Relaxed structures: MnCoNi4Al4

Biaxial strain was applied to MnCoNi4Al4 in the (001) plane. Positive strain is tensile. The atoms and the rest of the lattice relaxed, so that the only stress is the imposed one.

MnCoNi4Al4 (P4mm), +1% biaxial strain in the (001) plane, spin-polarized, relaxed in PBE (VASP):
{"group": "P4mm", "cell": {"a": 2.927, "c": 14.202}, "sites": [["Al", "1b", 0.5, 0.5, 0.1004], ["Al", "1b", 0.5, 0.5, 0.3025], ["Al", "1b", 0.5, 0.5, 0.6965], ["Al", "1b", 0.5, 0.5, 0.8995], ["Co", "1a", 0, 0, 0.5991], ["Mn", "1b", 0.5, 0.5, 0.5022], ["Ni", "1a", 0, 0, 0.2011], ["Ni", "1a", 0, 0, 0.4], ["Ni", "1a", 0, 0, 0.7993], ["Ni", "1a", 0, 0, 0.9994]]}

MnCoNi4Al4 (P4mm), +2% biaxial strain in the (001) plane, spin-polarized, relaxed in PBE (VASP):
{"group": "P4mm", "cell": {"a": 2.956, "c": 14.025}, "sites": [["Al", "1b", 0.5, 0.5, 0.1004], ["Al", "1b", 0.5, 0.5, 0.3025], ["Al", "1b", 0.5, 0.5, 0.6966], ["Al", "1b", 0.5, 0.5, 0.8997], ["Co", "1a", 0, 0, 0.5992], ["Mn", "1b", 0.5, 0.5, 0.5019], ["Ni", "1a", 0, 0, 0.2007], ["Ni", "1a", 0, 0, 0.3994], ["Ni", "1a", 0, 0, 0.7999], ["Ni", "1a", 0, 0, 0.9997]]}

MnCoNi4Al4 (P4mm), +3% biaxial strain in the (001) plane, spin-polarized, relaxed in PBE (VASP):
{"group": "P4mm", "cell": {"a": 2.985, "c": 13.846}, "sites": [["Al", "1b", 0.5, 0.5, 0.1004], ["Al", "1b", 0.5, 0.5, 0.3022], ["Al", "1b", 0.5, 0.5, 0.6968], ["Al", "1b", 0.5, 0.5, 0.8999], ["Co", "1a", 0, 0, 0.5995], ["Mn", "1b", 0.5, 0.5, 0.5015], ["Ni", "1a", 0, 0, 0.0002], ["Ni", "1a", 0, 0, 0.1999], ["Ni", "1a", 0, 0, 0.3985], ["Ni", "1a", 0, 0, 0.8009]]}

MnCoNi4Al4 (P4mm), +3% biaxial strain in the (001) plane, other dimensions held, spin-polarized, relaxed in PBE (VASP):
{"group": "P4mm", "cell": {"a": 2.985, "c": 14.376}, "sites": [["Al", "1b", 0.5, 0.5, 0.1003], ["Al", "1b", 0.5, 0.5, 0.3026], ["Al", "1b", 0.5, 0.5, 0.6961], ["Al", "1b", 0.5, 0.5, 0.8995], ["Co", "1a", 0, 0, 0.5995], ["Mn", "1b", 0.5, 0.5, 0.5024], ["Ni", "1a", 0, 0, 0.2009], ["Ni", "1a", 0, 0, 0.3995], ["Ni", "1a", 0, 0, 0.7997], ["Ni", "1a", 0, 0, 0.9994]]}
